Relaxed structures: HfI4

One point defect at a time was put into HfI4: Hf vacancy; H interstitial. The perfect cell has 30 atoms. Its lattice was held, and the atoms relaxed.

HfI4 (P-1), relaxed in r2SCAN+D3(BJ):
{"group": "P-1", "cell": {"a": 7.071, "b": 7.256, "c": 8.448, "alpha": 90.0, "beta": 90.0, "gamma": 108.47}, "sites": [["Hf", "2i", 0.25, 0, 0.1552], ["I", "2i", 0.006, 0.7674, 0.8876], ["I", "2i", 0.0188, 0.7458, 0.3638], ["I", "2i", 0.481, 0.2542, 0.3639], ["I", "2i", 0.494, 0.2326, 0.8876]]}

HfI4 (P-1), relaxed in rVV10:
{"group": "P-1", "cell": {"a": 7.077, "b": 7.182, "c": 8.376, "alpha": 90.0, "beta": 90.0, "gamma": 108.65}, "sites": [["Hf", "2i", 0.25, 0.9999, 0.1592], ["I", "2i", 0.0059, 0.7606, 0.8846], ["I", "2i", 0.0114, 0.7417, 0.3708], ["I", "2i", 0.4883, 0.2583, 0.3709], ["I", "2i", 0.4942, 0.2395, 0.8847]]}

A neutral Hf vacancy in HfI4 (P-1), 30-atom cell, relaxed in r2SCAN+D3(BJ):
29
Lattice="-2.1686 8.4482 6.7299 -7.2552 -8.4482 0.0772 5.0867 -8.4482 6.6526" pbc="T T T"
I 0.969 -5.252 3.347
I 0.739 -1.117 3.481
I -2.611 -7.444 3.585
I -2.822 0.826 3.587
I -2.979 -3.177 3.655
Hf -1.551 -1.246 4.931
Hf -1.559 -9.773 5.105
I 2.437 -5.16 5.913
I -0.251 -11.624 6.608
I -7.263 -3.065 6.699
I -3.822 -9.432 6.777
I -0.343 -7.629 6.811
I -0.342 0.981 6.778
I -3.93 -5.442 6.928
I -0.557 -2.952 6.879
I -3.853 -0.869 6.936
I -7.778 1.051 6.932
I -3.762 3.175 7.215
I -3.401 -12.991 8.504
Hf -2.605 -7.204 8.462
Hf -2.589 1.097 8.456
I -1.447 -9.523 10.021
I -1.31 -5.477 10.06
I -4.901 -3.018 10.125
I -4.842 -7.645 10.171
I -1.383 -0.905 10.195
I 2.26 -3.215 10.426
Hf -3.389 -9.482 12.055
I 1.291 -1.558 12.952

A neutral Hf vacancy in HfI4 (P-1), 30-atom cell, relaxed in rVV10:
29
Lattice="-2.1685 8.3761 6.7366 -7.1811 -8.3761 0.1011 5.0126 -8.3761 6.6355" pbc="T T T"
I 0.93 -5.195 3.348
I 0.79 -1.113 3.432
I -2.816 0.808 3.473
I -2.673 -7.382 3.557
I -2.978 -3.232 3.606
Hf -1.532 -1.269 4.882
Hf -1.581 -9.716 5.093
I 2.512 -5.158 5.987
I 3.333 -9.765 6.401
I -0.256 -11.573 6.652
I -0.338 1.015 6.716
I -3.861 -9.385 6.79
I -0.331 -7.548 6.805
I -7.232 -3.086 6.803
I -3.932 -5.351 6.883
I -0.51 -2.972 6.872
I -3.863 -0.909 6.89
I -7.664 1.114 6.997
I -3.843 3.168 7.135
Hf -2.605 1.118 8.427
Hf -2.615 -7.115 8.479
I -3.23 -12.854 8.564
I -1.457 -9.459 10.069
I -1.303 -5.372 10.099
I -4.9 -3.075 10.101
I -4.885 -7.536 10.197
I -1.375 -0.931 10.173
I 2.15 -3.185 10.481
Hf -3.436 -9.394 12.137

A neutral H interstitial in HfI4 (P-1), 30-atom cell, spin-polarized, relaxed in r2SCAN+D3(BJ):
{"group": "P-1", "cell": {"a": 11.017, "b": 11.136, "c": 11.896, "alpha": 74.69, "beta": 73.31, "gamma": 63.3}, "sites": [["H", "1c", 0, 0.5, 0], ["Hf", "2i", 0.054, 0.3004, 0.7841], ["Hf", "2i", 0.281, 0.0339, 0.5349], ["Hf", "2i", 0.3841, 0.6337, 0.1356], ["I", "2i", 0.0444, 0.2896, 0.5456], ["I", "2i", 0.0446, 0.3081, 0.0237], ["I", "2i", 0.1198, 0.8609, 0.125], ["I", "2i", 0.1406, 0.8729, 0.6284], ["I", "2i", 0.1928, 0.4643, 0.7035], ["I", "2i", 0.2123, 0.471, 0.2078], ["I", "2i", 0.2831, 0.0516, 0.3028], ["I", "2i", 0.2885, 0.0473, 0.7817], ["I", "2i", 0.3804, 0.6183, 0.8866], ["I", "2i", 0.3833, 0.617, 0.366], ["I", "2i", 0.456, 0.1949, 0.463], ["I", "2i", 0.4786, 0.2025, 0.9585]]}

A neutral H interstitial in HfI4 (P-1), 30-atom cell, spin-polarized, relaxed in rVV10:
{"group": "P-1", "cell": {"a": 10.966, "b": 11.033, "c": 11.803, "alpha": 74.49, "beta": 73.7, "gamma": 63.54}, "sites": [["H", "1c", 0, 0.5, 0], ["Hf", "2i", 0.0569, 0.2979, 0.7822], ["Hf", "2i", 0.2799, 0.034, 0.5346], ["Hf", "2i", 0.386, 0.6345, 0.1371], ["I", "2i", 0.0385, 0.2932, 0.5415], ["I", "2i", 0.0437, 0.3042, 0.0303], ["I", "2i", 0.1193, 0.8679, 0.1246], ["I", "2i", 0.1355, 0.8705, 0.6303], ["I", "2i", 0.1984, 0.4643, 0.7036], ["I", "2i", 0.2118, 0.4674, 0.2078], ["I", "2i", 0.2842, 0.0509, 0.297], ["I", "2i", 0.2936, 0.0413, 0.7868], ["I", "2i", 0.3776, 0.6228, 0.8829], ["I", "2i", 0.3822, 0.6183, 0.3725], ["I", "2i", 0.4542, 0.2012, 0.4636], ["I", "2i", 0.4714, 0.201, 0.9592]]}
